Relaxed structures: Zn4S2SeTe

One point defect at a time was put into Zn4S2SeTe: S-on-Se antisite; Li interstitial. The perfect cell has 32 atoms. Its lattice was held, and the atoms relaxed.

A neutral S-on-Se antisite in Zn4S2SeTe (I-4), 32-atom cell, relaxed in r2SCAN:
{"group": "I-4", "cell": {"a": 7.977, "c": 22.514}, "sites": [["S", "2a", 0, 0, 0], ["S", "4e", 0, 0, 0.2512], ["S", "4f", 0, 0.5, 0.0002], ["S", "8g", 0.2477, 0.752, 0.1241], ["Se", "2b", 0, 0, 0.5], ["Se", "2c", 0, 0.5, 0.25], ["Se", "2d", 0, 0.5, 0.75], ["Te", "8g", 0.2487, 0.2488, 0.1244], ["Zn", "8g", 0.0183, 0.7496, 0.0579], ["Zn", "8g", 0.0195, 0.2406, 0.81], ["Zn", "8g", 0.0198, 0.7409, 0.5603], ["Zn", "8g", 0.0202, 0.2433, 0.3114]]}

A neutral S-on-Se antisite in Zn4S2SeTe (I-4), 32-atom cell, relaxed in PBEsol:
{"group": "I-4", "cell": {"a": 7.93, "c": 22.335}, "sites": [["S", "2a", 0, 0, 0], ["S", "4e", 0, 0, 0.2514], ["S", "4f", 0, 0.5, 0.0002], ["S", "8g", 0.2474, 0.7522, 0.124], ["Se", "2b", 0, 0, 0.5], ["Se", "2c", 0, 0.5, 0.25], ["Se", "2d", 0, 0.5, 0.75], ["Te", "8g", 0.2488, 0.2489, 0.1244], ["Zn", "8g", 0.0183, 0.7497, 0.0578], ["Zn", "8g", 0.0197, 0.2403, 0.8099], ["Zn", "8g", 0.0201, 0.7406, 0.5603], ["Zn", "8g", 0.0207, 0.2432, 0.3114]]}

A neutral Li interstitial in Zn4S2SeTe (I-4), 32-atom cell, relaxed in r2SCAN:
33
Lattice="5.6407 5.6407 0 5.6407 -5.6407 0 5.6407 0 -11.2569" pbc="T T T"
Se 8.461 -2.82 -11.246
S 5.641 0 -11.234
Se 8.461 2.82 -11.238
Zn 12.667 -1.184 -10.005
Zn 9.896 1.184 -10.005
Zn 9.783 -4.423 -9.917
Zn 7.139 -1.218 -9.917
Li 8.461 2.82 -8.521
Te 11.25 -2.821 -8.443
S 14.101 -0.069 -8.445
S 8.462 0.069 -8.445
Te 11.313 2.821 -8.443
Zn 9.693 -1.303 -6.965
Zn 12.87 1.303 -6.965
Zn 7.114 1.27 -6.872
Zn 9.808 4.371 -6.872
S 8.461 2.82 -5.671
S 8.461 -2.82 -5.648
Se 11.281 0 -5.641
Se 5.641 0 -5.493
Zn 9.939 1.563 -4.302
Zn 6.983 4.078 -4.302
Zn 7.029 -1.618 -4.229
Zn 4.252 1.618 -4.229
S 5.64 -2.849 -2.817
Te 2.794 0.002 -2.815
Te 8.488 -0.002 -2.815
S 5.642 2.849 -2.817
Zn 4.353 -1.515 -1.403
Zn 6.928 1.515 -1.403
Zn 6.872 -4.182 -1.334
Zn 10.05 -1.459 -1.334
S 5.641 0 -0.121

A neutral Li interstitial in Zn4S2SeTe (I-4), 32-atom cell, relaxed in PBEsol:
33
Lattice="5.6071 5.6071 0 5.6071 -5.6071 0 5.6071 0 -11.1673" pbc="T T T"
Se 8.411 -2.804 -11.155
Se 8.411 2.804 -11.154
S 5.607 0 -11.145
Zn 12.591 -1.182 -9.92
Zn 9.837 1.182 -9.92
Zn 9.723 -4.4 -9.838
Zn 7.098 -1.207 -9.838
Te 11.178 -2.805 -8.375
S 14.017 -0.07 -8.379
S 8.411 0.07 -8.379
Li 8.411 2.804 -8.445
Te 11.251 2.805 -8.375
Zn 9.632 -1.293 -6.911
Zn 12.796 1.293 -6.911
Zn 7.071 1.265 -6.823
Zn 9.75 4.342 -6.823
S 8.411 -2.804 -5.607
Se 11.214 0 -5.595
S 8.411 2.804 -5.626
Se 5.607 0 -5.443
Zn 9.879 1.557 -4.269
Zn 6.942 4.05 -4.269
Zn 6.988 -1.614 -4.196
Zn 4.226 1.614 -4.196
S 5.605 -2.834 -2.795
Te 2.778 0.002 -2.794
Te 8.436 -0.002 -2.794
S 5.609 2.834 -2.795
Zn 4.331 -1.506 -1.39
Zn 6.883 1.506 -1.39
Zn 6.828 -4.158 -1.324
Zn 9.993 -1.449 -1.324
S 5.607 0 -0.119
